Relaxed structures: LaIrSn

In LaIrSn, one Sn atom in 9 was replaced by Zn, As or In. All runs used one cell of 27 atoms, in which the atoms and the lattice relaxed.

LaIrSn (P31m), relaxed in r2SCAN:
{"group": "P31m", "cell": {"a": 7.513, "c": 4.244}, "sites": [["Ir", "1a", 0, 0, 0.0003], ["Ir", "2b", "1/3", "2/3", 0.4996], ["La", "3c", 0, 0.5835, 0.9999], ["Sn", "3c", 0, 0.2457, 0.5002]]}

LaIrSn (P31m), relaxed in PBEsol:
{"group": "P31m", "cell": {"a": 7.427, "c": 4.212}, "sites": [["Ir", "1a", 0, 0, 0.0003], ["Ir", "2b", "1/3", "2/3", 0.4997], ["La", "3c", 0, 0.5834, 0.9999], ["Sn", "3c", 0, 0.2469, 0.5002]]}

LaIrSn (P31m), relaxed in HSE06:
{"group": "P31m", "cell": {"a": 7.485, "c": 4.229}, "sites": [["Ir", "1a", 0, 0, 0.9996], ["Ir", "2b", "1/3", "2/3", 0.5006], ["La", "3c", 0, 0.4163, 0], ["Sn", "3c", 0, 0.7543, 0.4997]]}

Zn substituting for Sn in LaIrSn (P31m), 1 in 9, relaxed in r2SCAN:
27
Lattice="3.7368 -6.4723 -4.2477 -7.4843 -0.0067 -4.2468 3.748 6.4783 -4.2468" pbc="T T T"
Sn -0.917 -1.545 -10.622
Sn 1.797 0.022 -10.622
Zn -0.859 1.487 -10.611
La -2.217 -3.776 -8.476
La 1.557 -2.697 -8.512
La -3.074 0.017 -8.508
Ir 0.024 -0.041 -8.478
La 4.379 0.032 -8.476
La 1.523 2.671 -8.508
La -2.164 3.748 -8.537
Ir -0.008 -4.331 -6.364
Ir 3.755 -2.159 -6.364
Ir -3.75 -2.097 -6.37
Sn -0.915 1.586 -6.38
Ir -3.747 2.166 -6.378
Ir 3.691 2.2 -6.37
Ir -0.002 4.328 -6.378
Sn -0.899 -1.613 -6.349
Sn 1.846 -0.028 -6.349
La -3.133 -0.002 -4.255
La 1.568 2.712 -4.255
La 1.578 -2.734 -4.182
Ir -0.005 0.008 -4.249
Sn -0.936 -1.57 -2.141
Sn 1.828 0.025 -2.141
Sn -0.922 1.596 -2.12
Ir 0.009 -0.015 -0.015

Zn substituting for Sn in LaIrSn (P31m), 1 in 9, relaxed in PBEsol:
27
Lattice="3.6973 -6.4039 -4.2145 -7.3929 0.0003 -4.2134 3.6962 6.4025 -4.2134" pbc="T T T"
Sn -0.912 -1.531 -10.537
Sn 1.782 0.024 -10.537
Zn -0.879 1.522 -10.53
La -2.141 3.709 -8.462
La -2.186 -3.735 -8.411
La 1.539 -2.666 -8.438
La -3.036 0.018 -8.44
Ir 0.021 -0.036 -8.412
La 4.327 0.026 -8.411
La 1.502 2.639 -8.44
Ir 0 -4.277 -6.316
Ir -3.712 -2.115 -6.321
Ir 3.704 -2.138 -6.316
Sn -0.901 -1.598 -6.299
Sn 1.835 -0.019 -6.299
Sn -0.911 1.578 -6.324
Ir -3.702 2.151 -6.324
Ir 3.687 2.158 -6.321
Ir -0.012 4.281 -6.324
La 1.561 -2.703 -4.164
La -3.097 -0.003 -4.22
Ir -0.004 0.007 -4.217
La 1.551 2.681 -4.22
Sn -0.926 -1.568 -2.126
Sn 1.821 0.018 -2.126
Sn -0.913 1.582 -2.108
Ir 0.011 -0.019 -0.014

Zn substituting for Sn in LaIrSn (P31m), 1 in 9, relaxed in HSE06:
27
Lattice="3.726 -6.4535 -4.2332 -7.4632 -0.0062 -4.2338 3.737 6.4602 -4.2338" pbc="T T T"
Sn -0.914 -1.544 -10.586
Sn 1.794 0.02 -10.586
Zn -0.859 1.487 -10.576
La -2.206 -3.767 -8.452
La 1.553 -2.691 -8.483
La -3.067 0.012 -8.473
La 4.365 0.027 -8.452
La 1.523 2.662 -8.473
La -2.166 3.752 -8.499
Ir 0.027 -0.046 -8.445
Ir -3.736 -2.077 -6.35
Sn -0.915 1.584 -6.362
Ir -3.743 2.156 -6.359
Ir 3.667 2.196 -6.35
Ir 0.004 4.319 -6.359
Ir -0.007 -4.322 -6.344
Ir 3.746 -2.155 -6.344
Sn -0.9 -1.61 -6.327
Sn 1.845 -0.026 -6.327
La 1.566 -2.712 -4.183
La -3.121 -0.003 -4.245
Ir -0.006 0.01 -4.237
La 1.563 2.701 -4.245
Sn -0.932 -1.565 -2.136
Sn 1.821 0.024 -2.136
Sn -0.918 1.59 -2.113
Ir 0.011 -0.018 -0.017

As substituting for Sn in LaIrSn (P31m), 1 in 9, relaxed in r2SCAN:
27
Lattice="3.7506 -6.4962 -4.2058 -7.5121 -0.0084 -4.2027 3.7633 6.5015 -4.2027" pbc="T T T"
Ir -0.011 0.019 -12.571
Sn -0.915 -1.625 -10.503
Sn 1.865 -0.02 -10.503
As -0.932 1.614 -10.504
Ir -0.028 0.048 -8.45
La -2.233 -3.812 -8.377
La 1.556 -2.695 -8.404
La -3.114 0.009 -8.427
La 4.418 0.028 -8.377
La 1.549 2.701 -8.427
La -2.169 3.756 -8.443
Ir -0.01 -4.327 -6.309
Ir -3.756 -2.196 -6.309
Ir 3.752 -2.155 -6.309
Sn -0.923 -1.591 -6.316
Sn 1.84 0.004 -6.316
Sn -0.925 1.602 -6.293
Ir -3.761 2.171 -6.299
Ir 3.78 2.155 -6.309
Ir 0 4.342 -6.299
La 1.584 -2.743 -4.169
La -3.133 -0.009 -4.215
Ir 0.014 -0.025 -4.204
La 1.574 2.709 -4.215
Sn -0.929 -1.602 -2.099
Sn 1.852 0.004 -2.099
Sn -0.919 1.592 -2.115

As substituting for Sn in LaIrSn (P31m), 1 in 9, relaxed in PBEsol:
27
Lattice="3.7025 -6.4129 -4.1766 -7.4244 -0.0133 -4.1734 3.7237 6.4231 -4.1734" pbc="T T T"
Ir -0.019 0.033 -12.481
Sn -0.915 -1.602 -10.431
Sn 1.845 -0.009 -10.431
As -0.923 1.599 -10.433
La -3.084 0.006 -8.368
Ir -0.037 0.065 -8.394
La 1.536 2.674 -8.368
La -2.139 3.705 -8.376
La -2.207 -3.763 -8.327
La 1.533 -2.655 -8.347
La 4.362 0.029 -8.327
Ir -0.012 -4.272 -6.269
Ir -3.721 -2.202 -6.265
Ir 3.706 -2.126 -6.269
Sn -0.921 -1.578 -6.276
Sn 1.827 0.009 -6.276
Ir -3.718 2.137 -6.251
Ir 3.767 2.121 -6.265
Ir 0.008 4.288 -6.251
Sn -0.918 1.59 -6.243
La -3.096 -0.013 -4.179
Ir 0.016 -0.028 -4.174
La 1.559 2.675 -4.179
La 1.566 -2.712 -4.147
Sn -0.918 -1.596 -2.08
Sn 1.841 -0.003 -2.08
Sn -0.913 1.581 -2.105

As substituting for Sn in LaIrSn (P31m), 1 in 9, relaxed in HSE06:
27
Lattice="3.7355 -6.4701 -4.1895 -7.4833 -0.0093 -4.1861 3.7497 6.4761 -4.1861" pbc="T T T"
Ir -0.018 0.031 -12.517
Sn -0.912 -1.613 -10.462
Sn 1.853 -0.017 -10.462
As -0.929 1.609 -10.463
La -2.224 -3.798 -8.351
La 1.546 -2.677 -8.37
La -3.103 0.005 -8.391
La 4.401 0.027 -8.351
Ir -0.032 0.056 -8.417
La 1.547 2.69 -8.391
La -2.16 3.742 -8.406
Ir -0.013 -4.309 -6.288
Ir -3.746 -2.22 -6.284
Ir 3.738 -2.144 -6.288
Sn -0.925 -1.584 -6.293
Sn 1.834 0.009 -6.293
Sn -0.923 1.598 -6.263
Ir 3.795 2.134 -6.284
Ir -3.752 2.164 -6.272
Ir 0.002 4.332 -6.272
La 1.577 -2.731 -4.154
La -3.122 -0.012 -4.197
Ir 0.015 -0.025 -4.188
La 1.571 2.698 -4.197
Sn -0.925 -1.6 -2.089
Sn 1.848 0.001 -2.089
Sn -0.917 1.588 -2.111

In substituting for Sn in LaIrSn (P31m), 1 in 9, relaxed in r2SCAN:
27
Lattice="3.7558 -6.5052 -4.2569 -7.5039 0.0051 -4.2579 3.7476 6.5011 -4.2579" pbc="T T T"
Sn -0.921 -1.575 -10.645
Sn 1.824 0.011 -10.645
In -0.914 1.583 -10.637
La -2.188 -3.789 -8.519
La 1.568 -2.715 -8.524
La -3.113 0 -8.509
Ir 0.025 -0.043 -8.49
La 4.376 0 -8.519
La 1.556 2.696 -8.509
La -2.194 3.8 -8.512
Ir 0.005 -4.344 -6.382
Ir 3.759 -2.176 -6.382
Ir -3.75 -2.115 -6.389
Sn -0.914 -1.61 -6.374
Sn 1.851 -0.014 -6.374
Sn -0.919 1.592 -6.395
Ir -3.755 2.171 -6.392
Ir 3.707 2.19 -6.389
Ir -0.003 4.337 -6.392
La 1.563 -2.708 -4.252
La -3.129 0.002 -4.261
Ir -0.005 0.008 -4.259
La 1.563 2.71 -4.261
Sn -0.924 -1.585 -2.138
Sn 1.834 0.008 -2.138
Sn -0.924 1.6 -2.124
Ir 0.014 -0.024 -0.02

In substituting for Sn in LaIrSn (P31m), 1 in 9, relaxed in PBEsol:
27
Lattice="3.7139 -6.4326 -4.223 -7.4167 0.0068 -4.2236 3.7024 6.4264 -4.2236" pbc="T T T"
Sn -0.914 -1.567 -10.559
Sn 1.814 0.008 -10.559
In -0.909 1.575 -10.553
La 1.55 -2.685 -8.452
La -2.161 -3.746 -8.448
La -3.076 0.003 -8.442
Ir 0.025 -0.044 -8.423
La 4.325 -0.001 -8.448
La 1.536 2.665 -8.442
La -2.169 3.757 -8.449
Ir 0.007 -4.292 -6.33
Ir 3.714 -2.152 -6.33
Ir -3.708 -2.1 -6.338
Sn -0.91 -1.598 -6.322
Sn 1.838 -0.011 -6.322
Sn -0.914 1.583 -6.344
Ir -3.709 2.152 -6.34
Ir 3.672 2.162 -6.338
Ir -0.009 4.288 -6.34
La 1.546 -2.678 -4.216
La -3.094 0.004 -4.227
Ir -0.005 0.008 -4.225
La 1.544 2.682 -4.227
Sn -0.921 -1.575 -2.123
Sn 1.825 0.01 -2.123
Sn -0.917 1.589 -2.106
Ir 0.016 -0.027 -0.02

In substituting for Sn in LaIrSn (P31m), 1 in 9, relaxed in HSE06:
27
Lattice="3.7407 -6.479 -4.2418 -7.4792 0.0025 -4.2437 3.7374 6.4784 -4.2437" pbc="T T T"
Sn -0.919 -1.571 -10.608
Sn 1.82 0.01 -10.608
In -0.91 1.577 -10.599
La -2.182 -3.777 -8.49
La 1.561 -2.704 -8.497
La -3.104 -0.003 -8.477
Ir 0.023 -0.04 -8.461
La 4.362 0.001 -8.49
La 1.554 2.686 -8.477
La -2.189 3.791 -8.476
Ir 0.004 -4.331 -6.362
Ir 3.749 -2.169 -6.362
Ir -3.736 -2.097 -6.368
Sn -0.911 -1.607 -6.354
Sn 1.847 -0.014 -6.354
Sn -0.917 1.588 -6.375
Ir -3.747 2.156 -6.37
Ir 3.684 2.187 -6.368
Ir 0.007 4.323 -6.37
La 1.555 -2.693 -4.245
La -3.114 -0.001 -4.247
Ir -0.006 0.01 -4.245
La 1.558 2.697 -4.247
Sn -0.918 -1.577 -2.129
Sn 1.825 0.007 -2.129
Sn -0.921 1.596 -2.117
Ir 0.01 -0.018 -0.019
